Hexagonal NbPdS2 from first principles

This crystal was derived from VPdS2 (P-6m2) by replacing V by Nb.

Structure relaxed by PBEsol in our DFT code. Relaxed separately: the hybrid HSE06 (our DFT code).

Computing times, on virtual CPUs of a shared AMD EPYC server
Method | k-points | One run
PBEsol (our DFT code) | 15×15×5 | 24 s on 1 CPU
r2SCAN (our DFT code) | 15×15×5 | 35 s on 1 CPU
OFR2 (VASP) | 15×15×5 | not given
HSE06 (our DFT code) | 12×12×4 | 43 s on 4 CPUs
One run is the wall time to compute the 4-atom cell from scratch, at fixed geometry with those k-points, plus any analysis of its bands, orbitals and charges, which differs between methods.

The formation energy's elemental references include the S8 molecule. The plasma energy is the unscreened one, from the bands' slopes on the Fermi surface, which was sampled on a fine grid of its own, and not on the k-mesh. It is not the plasmon's energy, which is shifted by transitions between bands. Among metals that have been measured, Drude fits to optical data mostly come within 10% of such values for simple and noble metals. They are up to about 40% lower for transition metals and their compounds, and lower still for strongly correlated ones. The mean over directions is a root mean square. The product ρλ of resistivity and mean free path follows from the Fermi surface alone, which was sampled on a fine grid of its own, and not on the k-mesh. It assumes one mean free path λ for all electrons, and gives neither ρ nor λ by itself. The smaller it is, the less resistivity a thin film's or wire's surfaces add. As a guide to real films it is rough: among metals that have been measured, fits to resistivity against thickness match it for some, and are larger for most, at times tenfold. The mean over directions is a harmonic one. HSE06 tends to make a metal's bands too wide and its moments too large, so a GGA is often nearer to measurement.

The crystal is hexagonal (P-6m2). Its primitive cell in POSCAR format:
NbPdS2
1.0
3.2052 0 0
-1.6026 2.7758 0
0 0 7.7241
S Nb Pd
2 1 1
Direct
0 0 0.2935
0 0 0.7065
0.3333 0.6667 0.5
0 0 0

At 0 K, PBEsol finds an imaginary vibration in a supercell of 200 atoms, which may only come from too few k-points, though HSE06 finds no imaginary vibration at the zone centre.

Property | Method and value
Formation energy (eV/atom) | PBEsol gives −0.869, HSE06 gives −0.957
Volume per atom (Å³) | PBEsol gives 17.18, HSE06 gives 17.68
Drude plasma energy (mean over directions), in eV | PBEsol gives 3.33
Resistivity times mean free path, ρλ (mean over directions), in 10⁻¹⁶ Ω m² | PBEsol gives 18.8

It has no band gap in PBEsol, and the states at the Fermi level are mainly Nb d, Pd d and S p. It has none in HSE06 either.